Relaxed structures: Hg2SO4

Biaxial strain was applied to Hg2SO4 in the (001) plane. Positive strain is tensile. The atoms and the rest of the lattice relaxed, so that the only stress is the imposed one.

Hg2SO4 (P2/c), relaxed in vdW-DF2 (SIESTA):
{"group": "P2/c", "cell": {"a": 6.527, "b": 4.501, "c": 8.637, "beta": 93.99}, "sites": [["Hg", "4g", 0.1917, 0.0591, 0.4691], ["O", "4g", 0.3011, 0.3732, 0.7389], ["O", "4g", 0.498, 0.2413, 0.1029], ["S", "2f", 0.5, 0.4479, 0.25]]}

Hg2SO4 (P2/c), -1% biaxial strain in the (001) plane, relaxed in r2SCAN+D3(BJ) (VASP):
{"group": "P2/c", "cell": {"a": 6.272, "b": 4.35, "c": 8.476, "beta": 92.98}, "sites": [["Hg", "4g", 0.1912, 0.0615, 0.4705], ["O", "4g", 0.3033, 0.3811, 0.7399], ["O", "4g", 0.4987, 0.235, 0.3932], ["S", "2f", 0.5, 0.4407, 0.25]]}

Hg2SO4 (P2/c), -1% biaxial strain in the (001) plane, relaxed in rev-vdW-DF2 (VASP):
{"group": "P2/c", "cell": {"a": 6.292, "b": 4.394, "c": 8.582, "beta": 93.05}, "sites": [["Hg", "4g", 0.1911, 0.0658, 0.4694], ["O", "4g", 0.3016, 0.3796, 0.7393], ["O", "4g", 0.499, 0.2375, 0.3932], ["S", "2f", 0.5, 0.4433, 0.25]]}

Hg2SO4 (P2/c), -1% biaxial strain in the (001) plane, relaxed in vdW-DF2 (SIESTA):
{"group": "P2/c", "cell": {"a": 6.464, "b": 4.456, "c": 8.743, "beta": 94.46}, "sites": [["Hg", "4g", 0.1908, 0.0627, 0.4659], ["O", "4g", 0.2989, 0.3696, 0.7383], ["O", "4g", 0.4969, 0.2424, 0.1044], ["S", "2f", 0.5, 0.4503, 0.25]]}

Hg2SO4 (P2/c), -2% biaxial strain in the (001) plane, relaxed in r2SCAN+D3(BJ) (VASP):
{"group": "P2/c", "cell": {"a": 6.21, "b": 4.306, "c": 8.596, "beta": 93.6}, "sites": [["Hg", "4g", 0.1901, 0.065, 0.4666], ["O", "4g", 0.301, 0.3773, 0.739], ["O", "4g", 0.4995, 0.2359, 0.3914], ["S", "2f", 0.5, 0.4431, 0.25]]}

Hg2SO4 (P2/c), -2% biaxial strain in the (001) plane, relaxed in rev-vdW-DF2 (VASP):
{"group": "P2/c", "cell": {"a": 6.228, "b": 4.349, "c": 8.699, "beta": 93.58}, "sites": [["Hg", "4g", 0.1902, 0.0686, 0.4659], ["O", "4g", 0.2993, 0.3755, 0.7386], ["O", "4g", 0.5, 0.2387, 0.3915], ["S", "2f", 0.5, 0.446, 0.25]]}

Hg2SO4 (P2/c), -2% biaxial strain in the (001) plane, relaxed in vdW-DF2 (SIESTA):
{"group": "P2/c", "cell": {"a": 6.399, "b": 4.411, "c": 8.859, "beta": 94.85}, "sites": [["Hg", "4g", 0.1898, 0.0675, 0.4631], ["O", "4g", 0.2967, 0.3652, 0.7381], ["O", "4g", 0.4956, 0.2439, 0.1059], ["S", "2f", 0.5, 0.4533, 0.25]]}

Hg2SO4 (P2/c), -3% biaxial strain in the (001) plane, relaxed in r2SCAN+D3(BJ) (VASP):
{"group": "P2/c", "cell": {"a": 6.147, "b": 4.262, "c": 8.718, "beta": 94.15}, "sites": [["Hg", "4g", 0.189, 0.0678, 0.4632], ["O", "4g", 0.2988, 0.3732, 0.7383], ["O", "4g", 0.4996, 0.2371, 0.1103], ["S", "2f", 0.5, 0.4459, 0.25]]}

Hg2SO4 (P2/c), -3% biaxial strain in the (001) plane, relaxed in rev-vdW-DF2 (VASP):
{"group": "P2/c", "cell": {"a": 6.166, "b": 4.305, "c": 8.819, "beta": 94.1}, "sites": [["Hg", "4g", 0.1892, 0.0713, 0.4625], ["O", "4g", 0.297, 0.3711, 0.738], ["O", "4g", 0.4991, 0.2403, 0.1102], ["S", "2f", 0.5, 0.4491, 0.25]]}

Hg2SO4 (P2/c), -3% biaxial strain in the (001) plane, relaxed in vdW-DF2 (SIESTA):
{"group": "P2/c", "cell": {"a": 6.335, "b": 4.366, "c": 8.985, "beta": 95.23}, "sites": [["Hg", "4g", 0.1888, 0.0715, 0.4603], ["O", "4g", 0.2945, 0.3607, 0.7379], ["O", "4g", 0.4943, 0.2456, 0.1076], ["S", "2f", 0.5, 0.4565, 0.25]]}

Hg2SO4 (P2/c), -3% biaxial strain in the (001) plane, other dimensions held, relaxed in r2SCAN+D3(BJ) (VASP):
{"group": "P2/c", "cell": {"a": 6.146, "b": 4.262, "c": 8.361, "beta": 92.34}, "sites": [["Hg", "4g", 0.1904, 0.0707, 0.4669], ["O", "4g", 0.2993, 0.3659, 0.7453], ["O", "4g", 0.4949, 0.2435, 0.1054], ["S", "2f", 0.5, 0.4527, 0.25]]}

Hg2SO4 (P2/c), -3% biaxial strain in the (001) plane, other dimensions held, relaxed in rev-vdW-DF2 (VASP):
{"group": "P2/c", "cell": {"a": 6.164, "b": 4.305, "c": 8.469, "beta": 92.45}, "sites": [["Hg", "4g", 0.1904, 0.0735, 0.4657], ["O", "4g", 0.2975, 0.365, 0.7444], ["O", "4g", 0.4947, 0.2457, 0.1054], ["S", "2f", 0.5, 0.4548, 0.25]]}

Hg2SO4 (P2/c), -3% biaxial strain in the (001) plane, other dimensions held, relaxed in vdW-DF2 (SIESTA):
{"group": "P2/c", "cell": {"a": 6.332, "b": 4.366, "c": 8.634, "beta": 93.93}, "sites": [["Hg", "4g", 0.189, 0.0756, 0.4625], ["O", "4g", 0.2949, 0.3587, 0.743], ["O", "4g", 0.4911, 0.2474, 0.1032], ["S", "2f", 0.5, 0.4586, 0.25]]}
